Relaxed structures: CaRh3SnGe

In CaRh3SnGe, every Rh atom was replaced by Co, Ru or Au. Each began in the structure of CaRh3SnGe, and the atoms and the lattice relaxed within its symmetry.

CaRh3SnGe (P-6m2), relaxed in rev-vdW-DF2 (CP2K):
{"group": "P-6m2", "cell": {"a": 5.787, "c": 3.954}, "sites": [["Ca", "1a", 0, 0, 0], ["Ge", "1e", "2/3", "1/3", 0], ["Rh", "3k", 0.5082, 0.0163, 0.5], ["Sn", "1c", "1/3", "2/3", 0]]}

CaCo3SnGe (P-6m2), relaxed in r2SCAN (our DFT code):
{"group": "P-6m2", "cell": {"a": 5.461, "c": 3.715}, "sites": [["Ca", "1a", 0, 0, 0], ["Co", "3k", 0.5119, 0.0239, 0.5], ["Ge", "1e", "2/3", "1/3", 0], ["Sn", "1c", "1/3", "2/3", 0]]}

CaCo3SnGe (P-6m2), relaxed in HSE06 (our DFT code):
{"group": "P-6m2", "cell": {"a": 5.544, "c": 3.613}, "sites": [["Ca", "1a", 0, 0, 0], ["Co", "3k", 0.5114, 0.0228, 0.5], ["Ge", "1e", "2/3", "1/3", 0], ["Sn", "1c", "1/3", "2/3", 0]]}

CaRu3SnGe (P-6m2), spin-polarized, unstable to distortion according to a learned potential, relaxed in r2SCAN (our DFT code) (doubtful):
{"group": "P-6m2", "cell": {"a": 5.653, "c": 4.024}, "sites": [["Ca", "1a", 0, 0, 0], ["Ge", "1e", "2/3", "1/3", 0], ["Ru", "3k", 0.5078, 0.0156, 0.5], ["Sn", "1c", "1/3", "2/3", 0]]}

CaRu3SnGe (P-6m2), spin-polarized, unstable to distortion according to a learned potential, relaxed in HSE06 (our DFT code) (doubtful):
{"group": "P-6m2", "cell": {"a": 5.755, "c": 3.888}, "sites": [["Ca", "1a", 0, 0, 0], ["Ge", "1e", "2/3", "1/3", 0], ["Ru", "3k", 0.5088, 0.0175, 0.5], ["Sn", "1c", "1/3", "2/3", 0]]}

CaAu3SnGe (P-6m2), unstable to distortion according to a learned potential, relaxed in r2SCAN (our DFT code):
{"group": "P-6m2", "cell": {"a": 5.994, "c": 4.244}, "sites": [["Au", "3k", 0.5049, 0.0097, 0.5], ["Ca", "1a", 0, 0, 0], ["Ge", "1e", "2/3", "1/3", 0], ["Sn", "1c", "1/3", "2/3", 0]]}

CaAu3SnGe (P-6m2), unstable to distortion according to a learned potential, relaxed in HSE06 (our DFT code):
{"group": "P-6m2", "cell": {"a": 5.997, "c": 4.26}, "sites": [["Au", "3k", 0.5046, 0.0092, 0.5], ["Ca", "1a", 0, 0, 0], ["Ge", "1e", "2/3", "1/3", 0], ["Sn", "1c", "1/3", "2/3", 0]]}

CaAu3SnGe (P-6m2), unstable to distortion according to a learned potential, relaxed in rev-vdW-DF2 (CP2K):
{"group": "P-6m2", "cell": {"a": 5.971, "c": 4.415}, "sites": [["Au", "3k", 0.5046, 0.0093, 0.5], ["Ca", "1a", 0, 0, 0], ["Ge", "1e", "2/3", "1/3", 0], ["Sn", "1c", "1/3", "2/3", 0]]}

CaCo3SnGe (P-6m2), held on the lattice of CaRh3SnGe, spin-polarized, relaxed in PBEsol (our DFT code):
{"group": "P-6m2", "cell": {"a": 5.7, "c": 3.869}, "sites": [["Ca", "1a", 0, 0, 0], ["Co", "3k", 0.5158, 0.0316, 0.5], ["Ge", "1e", "2/3", "1/3", 0], ["Sn", "1c", "1/3", "2/3", 0]]}

CaCo3SnGe (P-6m2), held on the lattice of CaRh3SnGe, spin-polarized, relaxed in r2SCAN (our DFT code) (doubtful):
{"group": "P-6m2", "cell": {"a": 5.754, "c": 3.862}, "sites": [["Ca", "1a", 0, 0, 0], ["Co", "3k", 0.5151, 0.0301, 0.5], ["Ge", "1e", "2/3", "1/3", 0], ["Sn", "1c", "1/3", "2/3", 0]]}

CaCo3SnGe (P-6m2), held on the lattice of CaRh3SnGe, spin-polarized, relaxed in HSE06 (our DFT code) (doubtful):
{"group": "P-6m2", "cell": {"a": 5.784, "c": 3.81}, "sites": [["Ca", "1a", 0, 0, 0], ["Co", "3k", 0.509, 0.0179, 0.5], ["Ge", "1e", "2/3", "1/3", 0], ["Sn", "1c", "1/3", "2/3", 0]]}
